K2Al2SO3 (R-3m)

K2Al2SO3 was modelled from CsAlO2 (Fd-3m) by replacing 25% of the O by S in an ordered pattern, then replacing Cs by K.

Method
Structure relaxed by PBE in the program GPAW. Also run on that structure: the hybrid PBE0@PBE (GPAW) and r2SCAN (VASP). Relaxed separately: the machine-learned potential SevenNet-0.

Computing times, on virtual CPUs of a shared server
Method | k-points | One run
PBE (GPAW) | 6×6×6 | 4.2 min on 2 CPUs
r2SCAN (VASP) | 6×6×6 | not given
PBE0@PBE (GPAW) | 3×3×3 | 3 min on 2 CPUs
SevenNet-0 | n/a | under 1 s on 1 CPU
One run is the wall time to compute the 8-atom cell from scratch, at fixed geometry with those k-points, plus any analysis of its bands, orbitals and charges, which differs between methods.

A machine-learned potential finds that this structure, once disturbed, distorts and gains at least 54 meV per atom. The formation energy's elemental references include the S8 molecule.

Structure
The crystal is trigonal (R-3m). Its primitive cell in extended XYZ format, in Å:
8
Lattice="2.8688 -4.9689 0 -2.8688 -4.9689 0 0 -3.3126 -5.6876" pbc="T T T"
S 0 -6.625 -0.711
O 1.434 -5.797 -3.555
O 0 -8.282 -3.555
O -1.434 -5.797 -3.555
Al 0 -6.625 -3.056
Al 0 -9.938 -4.054
K 0 -3.313 -1.814
K 0 -3.313 -5.295

Properties
Band gap (eV): PBE gives 2.88, PBE0@PBE gives 4.82, r2SCAN gives 3.43
Formation energy (eV/atom): PBE gives −2.145, SevenNet-0 gives −2.236
Volume per atom (Å³): PBE gives 20.27, SevenNet-0 gives 20.09
Bulk modulus (GPa): SevenNet-0 gives 64
Harmonic-mean electron mass (m_e): PBE gives 0.410

In PBE the gap is direct; the valence edge is mainly S p and O p.

Stability
At 0 K, SevenNet-0 finds it unstable, with imaginary vibration at the zone centre (down to 172i cm⁻¹).